Computed properties of SrCu2SiS4 (P-42c)

SrCu2SiS4 was built from SrCu2SiS4 (I-42m) by rearranging the Si and Cu atoms into a pattern of space group P-42c.

How was it computed?
VASP relaxed the cell in r2SCAN, with PBE PAW potentials (Si, S, Cu, Sr_sv), a 500 eV cutoff, Gaussian smearing of 0.1 eV. That geometry also served for G0W0@r2SCAN (VASP).

Computing times, on virtual CPUs of a shared AMD EPYC server
Method | k-points | One run
r2SCAN (VASP) | 6×6×4 | 3.8 min on 16 CPUs
HSE06 (VASP) | 3×3×2 | 6.4 min on 16 CPUs
HSEsol (VASP) | 3×3×2 | 8.3 min on 16 CPUs
G0W0@r2SCAN (VASP) | 2×2×2 | 34 min on 16 CPUs
evGW0@r2SCAN (VASP) | 2×2×1 | 14 min on 16 CPUs
One run is the wall time to compute the 16-atom cell from scratch, at fixed geometry with those k-points, plus any analysis of its bands, orbitals and charges, which differs between methods.

The cell's proportions changed by 60% as it relaxed. The G0W0@r2SCAN gap is rough, as its basis and k-mesh aren't fully converged. The formation energy's elemental references include the S8 molecule.

Where are the atoms?
{"space_group": "P-42c (No. 112)", "abc_angstrom": [5.444, 5.444, 11.437], "angles": [90, 90, 90], "sites": [["Cu", "2b", 0.5, 0, 0.25], ["S", "8n", 0.2704, 0.1955, 0.1014], ["Si", "2e", 0, 0, 0], ["Cu", "2f", 0.5, 0.5, 0], ["Sr", "2d", 0, 0.5, 0.25]]}

What does the calculation predict?
Property | Method and value
Band gap (eV) | r2SCAN gives 1.05, G0W0@r2SCAN gives 1.60
Formation energy (eV/atom) | r2SCAN gives −0.894
Volume per atom (Å³) | r2SCAN gives 21.19
Harmonic-mean hole mass (m_e) | r2SCAN gives 1.56

In r2SCAN the gap is nearly direct in this ordered cell; the valence edge is mainly Cu d and S p. The self-consistent evGW0@r2SCAN in the program VASP gives a band gap of 1.76 eV.

What has been measured?
A sample of this composition has been made, with a cell that fits P31 (Sun et al., 2020).

What is known of its stability?
At 0 K, the machine-learned potential PET-OMat-S finds a vibration that is very soft or unstable. In r2SCAN another ordering, of space group I-42m, lies 153 meV/atom lower.